Relaxed structures: Ce3ZrO8

The crystal structure of Ce3ZrO8 was changed from P4/mmm to P-4m2 or C2/c. The composition was held, and the atoms and the lattice relaxed within each structure's symmetry.

Ce3ZrO8 (C2/c), relaxed in PBEsol (VASP):
{"group": "C2/c", "cell": {"a": 10.637, "b": 10.689, "c": 5.339, "beta": 90.35}, "sites": [["Ce", "4e", 0, 0.1265, 0.25], ["Ce", "8f", 0.2455, 0.3763, 0.2432], ["O", "8f", 0.1186, 0.4886, 0.9609], ["O", "8f", 0.1211, 0.2638, 0.5223], ["O", "8f", 0.1235, 0.2456, 0.0079], ["O", "8f", 0.1273, 0.0063, 0.4977], ["Zr", "4e", 0, 0.3719, 0.75]]}
